Computed properties of Ba3Si2 (P43212)

Ba3Si2 was modelled from Ba3Sn2 (P43212) by replacing Sn by Si.

Method
GPAW relaxed the cell in PBEsol, with GPAW's PBE PAW data sets, plane waves to 550 eV, Gaussian smearing of 0.02 eV. That geometry also served for the hybrid HSE06 (VASP) and mBJ+SOC (VASP). A copy was also relaxed with the machine-learned potential PET-OMAD-S.

Computing times, on virtual CPUs of a shared server
Method | k-points | One run
PBEsol (GPAW) | 4×4×1 | 2.3 min on 4 CPUs
mBJ+SOC (VASP) | 4×4×1 | not given
HSE06 (VASP) | 2×2×1 | not given
PET-OMAD-S | n/a | under 1 s on 1 CPU
One run is the wall time to compute the 20-atom cell from scratch, at fixed geometry with those k-points, plus any analysis of its bands, orbitals and charges, which differs between methods.

The HSE06 k-mesh misses a band edge, which was reached by a step of 0.13 eV along the PBEsol bands. In PBEsol, the valence edge lies off the points of symmetry and was only roughly located, which at times puts the hole mass 10% or more off.

Structure
Tetragonal, P43212 (No. 96), with a = 6.196 Å, c = 16.889 Å
Si 8b (0.856, 0.078, 0.0432)
Ba 8b (0.423, 0.146, 0.3868), 4a (0.336, 0.336, 0)

Stability
At 0 K, PBEsol finds no imaginary vibration at the zone centre.

Properties
Property | Method and value
Band gap (eV) | PBEsol gives 0.37, HSE06 gives 0.83, mBJ+SOC gives 0.62
Formation energy (eV/atom) | PBEsol gives −0.412, PET-OMAD-S gives −0.408
Volume per atom (Å³) | PBEsol gives 32.42, PET-OMAD-S gives 31.96
Bulk modulus (GPa) | PBEsol gives 34, PET-OMAD-S gives 31
Harmonic-mean hole mass (m_e) | PBEsol gives 0.98
Shear modulus (GPa) | PBEsol gives 18, PET-OMAD-S gives 16
Debye temperature from elasticity (K) | PBEsol gives 200, PET-OMAD-S gives 192
Highest TO phonon at Γ (cm⁻¹) | PBEsol gives 342, PET-OMAD-S gives 343

In PBEsol the gap is nearly direct; the valence edge is mainly Si p and Ba d.